Relaxed structures: Fe2Ir

Films of Fe2Ir with (001) faces were cut to different thicknesses. Each has the bulk's composition, and bare surfaces. Indices refer to the conventional cell of the ordered crystal (Cmcm). On the hexagonal axes of the simpler crystal in which Fe and Ir aren't told apart, (001) is of the type {0001}. The in-plane lattice was held at the bulk's, and all atoms relaxed.

The (001) surface of Fe2Ir (Cmcm), 4.0 Å film, spin-polarized, not the ground state, relaxed in PBEsol:
6
Lattice="6.7366 0.0001 0 -0.4972 2.5399 0 0 0 15.0119" pbc="T T F"
Fe 3.523 0.69 6.457
Ir 1.126 1.539 6.493
Fe 5.428 2.381 6.451
Ir 5.114 1.001 8.519
Fe 0.811 0.159 8.561
Fe 2.717 1.85 8.555

The (001) surface of Fe2Ir (Cmcm), 6.0 Å film, spin-polarized, not the ground state, relaxed in PBEsol (doubtful):
9
Lattice="6.7366 0.0001 0 -0.4972 2.5399 0 0 0 17.0237" pbc="T T F"
Fe 3.593 0.703 6.395
Ir 1.191 1.552 6.494
Fe 5.507 2.397 6.456
Fe 0.741 0.145 8.512
Ir 5.055 0.99 8.512
Fe 2.668 1.841 8.512
Ir 1.191 1.552 10.53
Fe 3.593 0.703 10.629
Fe 5.507 2.397 10.568

The (001) surface of Fe2Ir (Cmcm), 8.0 Å film, spin-polarized, not the ground state, relaxed in PBEsol (doubtful):
12
Lattice="6.7366 0.0001 0 -0.4972 2.5399 0 0 0 19.0356" pbc="T T F"
Fe 3.574 0.7 6.461
Ir 1.183 1.55 6.487
Fe 5.497 2.395 6.463
Fe 0.723 0.142 8.499
Ir 5.04 0.987 8.5
Fe 2.643 1.836 8.492
Fe 3.597 0.704 10.543
Ir 1.199 1.553 10.535
Fe 5.516 2.398 10.537
Ir 5.057 0.99 12.548
Fe 0.742 0.145 12.572
Fe 2.665 1.84 12.575
